Relaxed structures: Li3PS4

Films of Li3PS4 with (100) faces were cut to different thicknesses. Each has the bulk's composition, and bare surfaces. Indices refer to the conventional cell of the ordered crystal (I-42m). The in-plane lattice was held at the bulk's, and all atoms relaxed.

The (100) surface of Li3PS4 (I-42m), 5.5 Å film, relaxed in PBEsol:
16
Lattice="5.5466 0 0 0 9.959 0 0 0 18.1497" pbc="T T F"
S 3.82 3.749 6.587
S 1.726 6.21 6.587
Li 0 2.87 7.817
P 2.773 4.979 7.766
Li 0 7.089 7.817
Li 2.773 0 7.933
S 4.43 1.165 9.015
S 1.116 8.794 9.015
S 1.657 3.814 9.135
S 3.89 6.145 9.135
Li 0 4.979 10.217
Li 2.773 2.109 10.333
Li 2.773 7.85 10.333
P 0 0 10.383
S 1.047 1.23 11.563
S 4.499 8.729 11.563

The (100) surface of Li3PS4 (I-42m), 8.3 Å film, relaxed in PBEsol:
24
Lattice="5.5466 0 0 0 9.959 0 0 0 20.923" pbc="T T F"
S 3.679 3.625 6.417
S 1.867 6.334 6.417
P 2.773 4.979 7.597
Li 5.426 2.925 7.689
Li 0.121 7.034 7.689
Li 2.773 0 8.167
S 1.535 3.898 8.903
S 4.011 6.061 8.903
S 4.42 1.233 9.248
S 1.127 8.726 9.248
P 0 0 10.462
Li 2.773 2.654 10.462
Li 0 4.979 10.462
Li 2.773 7.305 10.462
S 1.127 1.233 11.675
S 4.42 8.726 11.675
S 4.011 3.898 12.02
S 1.535 6.061 12.02
Li 2.773 0 12.756
Li 0.121 2.925 13.234
Li 5.426 7.034 13.234
P 2.773 4.979 13.326
S 1.867 3.625 14.506
S 3.679 6.334 14.506

The (100) surface of Li3PS4 (I-42m), 11.1 Å film, relaxed in PBEsol:
32
Lattice="5.5466 0 0 0 9.959 0 0 0 23.6963" pbc="T T F"
S 3.623 3.586 6.535
S 1.924 6.373 6.535
Li 5.519 2.953 7.646
Li 0.027 7.006 7.646
P 2.773 4.979 7.72
Li 2.773 0 8.22
S 1.507 3.942 9.02
S 4.039 6.017 9.02
S 4.479 1.272 9.133
S 1.068 8.687 9.133
P 0 0 10.375
Li 2.854 2.606 10.401
Li 2.693 7.353 10.401
Li 0 4.979 10.603
S 1.234 1.168 11.521
S 4.313 8.791 11.521
S 4.007 3.812 12.175
S 1.54 6.147 12.175
Li 2.773 0 13.094
Li 0.081 2.374 13.296
P 2.773 4.979 13.321
Li 5.466 7.585 13.296
S 1.706 3.708 14.563
S 3.841 6.251 14.563
S 4.281 1.037 14.676
S 1.266 8.922 14.676
Li 0 4.979 15.476
P 0 0 15.977
Li 2.746 2.026 16.05
Li 2.8 7.933 16.05
S 0.849 1.393 17.161
S 4.697 8.566 17.161

The (100) surface of Li3PS4 (I-42m), 13.9 Å film, relaxed in PBEsol:
40
Lattice="5.5466 0 0 0 9.959 0 0 0 26.4696" pbc="T T F"
S 3.615 3.58 6.519
S 1.932 6.379 6.519
Li 5.505 2.95 7.637
Li 0.042 7.009 7.637
P 2.773 4.979 7.703
Li 2.773 0 8.239
S 1.496 3.946 8.996
S 4.05 6.013 8.996
S 4.486 1.271 9.167
S 1.061 8.688 9.167
P 0 0 10.416
Li 2.794 2.571 10.376
Li 2.752 7.388 10.376
Li 0 4.979 10.597
S 1.24 1.14 11.585
S 4.306 8.819 11.585
S 3.96 3.767 12.076
S 1.587 6.192 12.076
Li 2.773 0 13.235
Li 0 2.41 13.235
P 2.773 4.979 13.235
Li 0 7.549 13.235
S 1.587 3.767 14.394
S 3.96 6.192 14.394
S 4.306 1.14 14.885
S 1.24 8.819 14.885
Li 0 4.979 15.873
P 0 0 16.053
Li 2.752 2.571 16.093
Li 2.794 7.388 16.093
S 1.061 1.271 17.303
S 4.486 8.688 17.303
S 4.05 3.946 17.474
S 1.496 6.013 17.474
Li 2.773 0 18.23
Li 0.042 2.95 18.832
P 2.773 4.979 18.766
Li 5.505 7.009 18.832
S 1.932 3.58 19.95
S 3.615 6.379 19.95
